Relaxed structures: CaLaY2Ru

One point defect at a time was put into CaLaY2Ru: Ca vacancy; Y vacancy (site 1 of 2). The perfect cell has 30 atoms. Its lattice was held, and the atoms relaxed.

CaLaY2Ru (P4/mmm), relaxed in r2SCAN:
{"group": "P4/mmm", "cell": {"a": 5.513, "c": 5.541}, "sites": [["Ca", "1a", 0, 0, 0], ["La", "1c", 0.5, 0.5, 0], ["Ru", "1d", 0.5, 0.5, 0.5], ["Y", "2e", 0, 0.5, 0.5]]}

CaLaY2Ru (started in P4/mmm), relaxed in PBEsol:
{"group": "P2/m", "cell": {"a": 5.426, "b": 5.442, "c": 5.442, "beta": 90.02}, "sites": [["Ca", "1a", 0, 0, 0], ["La", "1f", 0, 0.5, 0.5], ["Ru", "1h", 0.5, 0.5, 0.5], ["Y", "1e", 0.5, 0.5, 0], ["Y", "1g", 0.5, 0, 0.5]]}

A neutral Ca vacancy in CaLaY2Ru (P4/mmm), 30-atom cell, relaxed in r2SCAN:
{"group": "C2/m", "cell": {"a": 15.633, "b": 11.025, "c": 12.339, "beta": 108.17}, "sites": [["Ca", "2b", 0, 0.5, 0], ["Ca", "4i", 0.1549, 0.5, 0.6664], ["Ca", "4i", 0.1621, 0, 0.6646], ["La", "4f", 0.25, 0.25, 0.5], ["La", "8j", 0.0781, 0.2368, 0.8423], ["Ru", "4e", 0.25, 0.25, 0], ["Ru", "8j", 0.0752, 0.2491, 0.3238], ["Y", "4h", 0, 0.2468, 0.5], ["Y", "4i", 0.0862, 0.5, 0.3307], ["Y", "4i", 0.0916, 0, 0.3351], ["Y", "4i", 0.2427, 0.5, 0.9964], ["Y", "8j", 0.1745, 0.2512, 0.1731]]}

A neutral Ca vacancy in CaLaY2Ru (P4/mmm), 30-atom cell, relaxed in PBEsol:
{"group": "C2/m", "cell": {"a": 15.372, "b": 10.885, "c": 12.161, "beta": 108.59}, "sites": [["Ca", "2b", 0, 0.5, 0], ["Ca", "4i", 0.1544, 0.5, 0.6665], ["Ca", "4i", 0.1618, 0, 0.6649], ["La", "4f", 0.25, 0.25, 0.5], ["La", "8j", 0.0776, 0.2357, 0.844], ["Ru", "4e", 0.25, 0.25, 0], ["Ru", "8j", 0.0771, 0.2493, 0.3261], ["Y", "4h", 0, 0.2469, 0.5], ["Y", "4i", 0.0867, 0.5, 0.331], ["Y", "4i", 0.0926, 0, 0.3357], ["Y", "4i", 0.2422, 0.5, 0.9956], ["Y", "8j", 0.1754, 0.2509, 0.1741]]}

A neutral Y vacancy (site 1 of 2) in CaLaY2Ru (P4/mmm), 30-atom cell, relaxed in r2SCAN:
{"group": "C2/m", "cell": {"a": 15.633, "b": 11.025, "c": 12.339, "beta": 108.17}, "sites": [["Ca", "4h", 0, 0.2299, 0.5], ["Ca", "8j", 0.1181, 0.3126, 0.1245], ["La", "4i", 0.0686, 0.5, 0.3522], ["La", "4i", 0.0869, 0, 0.3191], ["La", "4i", 0.2447, 0, 0.0216], ["Ru", "4i", 0.08, 0, 0.8249], ["Ru", "4i", 0.09, 0.5, 0.8614], ["Ru", "4i", 0.2391, 0, 0.489], ["Y", "2a", 0, 0, 0], ["Y", "4f", 0.25, 0.25, 0.5], ["Y", "4i", 0.1698, 0.5, 0.6707], ["Y", "4i", 0.1769, 0, 0.6716], ["Y", "8j", 0.1031, 0.2498, 0.8225]]}

A neutral Y vacancy (site 1 of 2) in CaLaY2Ru (P4/mmm), 30-atom cell, relaxed in PBEsol:
{"group": "C2/m", "cell": {"a": 15.372, "b": 10.885, "c": 12.161, "beta": 108.59}, "sites": [["Ca", "4h", 0, 0.2293, 0.5], ["Ca", "8j", 0.1173, 0.3146, 0.1223], ["La", "4i", 0.0677, 0.5, 0.3502], ["La", "4i", 0.0883, 0, 0.3182], ["La", "4i", 0.2437, 0, 0.0213], ["Ru", "4i", 0.0812, 0, 0.8271], ["Ru", "4i", 0.0827, 0.5, 0.8609], ["Ru", "4i", 0.243, 0, 0.4908], ["Y", "2a", 0, 0, 0], ["Y", "4f", 0.25, 0.25, 0.5], ["Y", "4i", 0.1677, 0.5, 0.671], ["Y", "4i", 0.1776, 0, 0.6721], ["Y", "8j", 0.1028, 0.2503, 0.8215]]}
